Relaxed structures: Sn2SeTe

In Sn2SeTe, every Sn atom was replaced by Cd or Pb. Each began in the structure of Sn2SeTe, and the atoms and the lattice relaxed within its symmetry.

Pb2SeTe (R-3m), held on the lattice of Sn2SeTe, relaxed in PBEsol:
{"group": "R-3m", "cell": {"a": 4.33, "c": 21.114}, "sites": [["Pb", "6c", 0, 0, 0.2443], ["Se", "3b", 0, 0, 0.5], ["Te", "3a", 0, 0, 0]]}
